Monoclinic Br2Cl3F3 from first principles

The starting structure is that of BrF3 (Cmc2_1), with half of the F replaced by Cl in one ordered arrangement.

PBE+D3(BJ): plane-wave DFT (GPAW), gave the structure
PBE0: hybrid DFT (VASP), at the PBE+D3(BJ) geometry
PET-MAD-S 1.6+D3(BJ): machine-learned potential, relaxed for itself

Computing times, on virtual CPUs of a shared server
Method | k-points | One run
PBE+D3(BJ) (GPAW) | 5×5×4 | 5.2 min on 2 CPUs
r2SCAN+D4 (VASP) | 5×5×4 | not given
PBE0 (VASP) | 3×3×2 | not given
PET-MAD-S 1.6+D3(BJ) | n/a | under 1 s on 1 CPU
One run is the wall time to compute the 8-atom cell from scratch, at fixed geometry with those k-points, plus any analysis of its bands, orbitals and charges, which differs between methods.

The PBE0 k-mesh misses a band edge, which was reached by a step of 0.33 eV along the PBE+D3(BJ) bands. The formation energy's elemental references include the Br2 molecule.

data_Br2Cl3F3
_symmetry_space_group_name_H-M 'Cm'
_symmetry_Int_Tables_number 8
_cell_length_a 8.546
_cell_length_b 6.293
_cell_length_c 6.56
_cell_angle_alpha 90
_cell_angle_beta 93.63
_cell_angle_gamma 90
loop_
_atom_site_label
_atom_site_fract_x
_atom_site_fract_y
_atom_site_fract_z
F1 0.0795 0 0.9528
F2 0.2846 0 0.4979
F3 0.7326 0 0.011
Cl1 0.9051 0 0.4075
Cl2 0.4172 0 0.0904
Cl3 0.5771 0 0.6077
Br1 0.8166 0 0.7465
Br2 0.1873 0 0.2262

Band gap (eV): PBE+D3(BJ) gives 1.46, PBE0 gives 3.64
Formation energy (eV/atom): PBE+D3(BJ) gives −0.550, PET-MAD-S 1.6+D3(BJ) gives −0.555
Volume per atom (Å³): PBE+D3(BJ) gives 22.00, PET-MAD-S 1.6+D3(BJ) gives 20.88
Bulk modulus (GPa): PET-MAD-S 1.6+D3(BJ) gives 15

In PBE+D3(BJ) the gap is indirect; the valence edge is mainly Br p and Cl p; the conduction edge is mainly Br p and Cl p. Local-orbital LDA in the program CP2K disagrees on the volume per atom, giving 18.81 Å³.

At 0 K, PET-MAD-S 1.6+D3(BJ) finds no imaginary vibration in a supercell of 64 atoms.